Relaxed structures: SnSi2C3

In SnSi2C3, one Si atom in 8 (site 1 of 4) was replaced by Al, P or Ga. All runs used one cell of 24 atoms, in which the atoms and the lattice relaxed.

Al substituting for Si (site 1 of 4) in SnSi2C3 (Cm), 1 in 8, relaxed in PBE:
24
Lattice="0.0006 6.525 -0.0019 -1.8856 -3.2643 5.3559 8.5635 -1.6305 0.0286" pbc="T T T"
Sn 1.829 -0.004 0.709
Si 7.578 0.003 0.671
Sn 4.796 1.63 0.687
Sn 1.831 3.266 0.71
Si 7.607 3.262 0.668
Sn 4.81 4.896 0.7
C 7.507 0.002 2.641
C 7.622 3.263 2.677
C 4.748 1.64 2.846
C 4.792 -1.642 2.86
C 1.996 -0.067 2.864
C 1.988 3.327 2.858
Si 0.981 -1.633 3.334
Al 0.922 1.634 3.303
Si 6.653 -1.621 3.367
Si 3.855 -0.015 3.413
Si 6.638 1.621 3.359
Si 3.839 3.276 3.402
C 0.967 -1.634 5.192
C 4.003 -3.261 5.263
C 6.519 -1.633 5.327
C 4.018 -0.005 5.282
C 0.994 1.627 5.253
C 6.511 1.632 5.322

P substituting for Si (site 1 of 4) in SnSi2C3 (Cm), 1 in 8, relaxed in PBE:
24
Lattice="0.0066 6.4975 0.0045 -1.891 -3.247 5.3536 8.4597 -1.6158 -0.0129" pbc="T T T"
Si 7.531 0.007 0.612
Si 7.516 3.257 0.626
Sn 1.816 0.005 0.678
Sn 4.746 1.632 0.665
Sn 1.814 3.25 0.679
Sn 4.755 4.88 0.664
C 7.496 3.258 2.641
C -0.899 1.624 2.672
C 4.668 -1.612 2.811
C 4.709 1.625 2.819
C 1.875 0.047 2.862
C 1.882 3.209 2.867
Si 0.884 -1.618 3.34
P 0.929 1.625 3.344
Si 6.553 -1.631 3.352
Si 3.803 0.022 3.406
Si 6.567 1.648 3.356
Si 3.818 3.24 3.415
C 0.927 1.627 5.108
C 0.92 -1.619 5.166
C 3.938 -3.241 5.262
C 6.404 -1.614 5.275
C 3.932 0.008 5.251
C 6.413 1.632 5.281

Ga substituting for Si (site 1 of 4) in SnSi2C3 (Cm), 1 in 8, relaxed in PBE:
24
Lattice="0.0002 6.5383 0 -1.8853 -3.2692 5.3543 8.5736 -1.6343 0.0318" pbc="T T T"
Sn 1.832 -0.002 0.706
Si 7.584 0.003 0.67
Sn 4.803 1.633 0.688
Sn 1.834 3.271 0.707
Si 7.615 3.267 0.672
Sn 4.826 4.905 0.705
C 7.492 0.003 2.638
C 7.632 3.27 2.683
C 4.752 1.644 2.848
C 4.8 -1.646 2.862
C 2.012 -0.086 2.857
C 2.003 3.355 2.852
Si 0.979 -1.636 3.337
Ga 0.917 1.636 3.295
Si 6.658 -1.627 3.372
Si 3.869 -0.017 3.419
Si 6.64 1.628 3.365
Si 3.851 3.284 3.408
C 0.97 -1.634 5.194
C 4.008 -3.265 5.264
C 6.529 -1.635 5.333
C 4.025 -0.005 5.287
C 1.003 1.634 5.269
C 6.52 1.636 5.328
